Crystal record: NbVW2 (P2/m)

The starting structure is that of VW (Cmmm), with half of the V replaced by Nb in one ordered arrangement.

How was it computed?
Structure relaxed by PBE in our DFT code. Relaxed separately: the machine-learned potential SevenNet-l3i5.

Computing times, on virtual CPUs of a shared Intel Xeon (Granite Rapids) server
Method | k-points | One run
PBE (our DFT code) | 13×8×7 | 1.8 min on 1 CPU
SCAN (VASP) | 13×8×7 | not given
SevenNet-l3i5 | n/a | under 1 s on 1 CPU
One run is the wall time to compute the 4-atom cell from scratch, at fixed geometry with those k-points, plus any analysis of its bands, orbitals and charges, which differs between methods.

The density of states is a broadened average over interpolated bands, and can be 20% or more from the value at the Fermi level itself. The Fermi velocity is from interpolated bands, which at times puts it 10 to 20% too low.

Where are the atoms?
The crystal is monoclinic (P2/m). Its primitive cell in fractional coordinates:
a, b, c = 2.756, 4.467, 5.242 Å; α, β, γ = 90°, 99.75°, 90°
V 0 0 0
Nb 0.5 0 0.5
W 0.7515 0.5 0.2445
W 0.2485 0.5 0.7555

What does the calculation predict?
Formation energy (eV/atom): PBE gives −0.037, SevenNet-l3i5 gives −0.039
Volume per atom (Å³): PBE gives 15.90, SevenNet-l3i5 gives 15.94
Bulk modulus (GPa): PBE gives 237, SevenNet-l3i5 gives 248
Density of states at E_F (states/eV per atom): PBE gives 0.81
Shear modulus (GPa): PBE gives 77, SevenNet-l3i5 gives 49
Debye temperature from elasticity (K): PBE gives 320, SevenNet-l3i5 gives 258
Highest phonon at Γ (cm⁻¹): PBE gives 275, SevenNet-l3i5 gives 219
Mean Fermi velocity (10⁵ m/s): PBE gives 4.8

It has no band gap in PBE, and the states at the Fermi level are mainly V d and W d.

What is known of its stability?
At 0 K, PBE finds no imaginary vibration at the zone centre.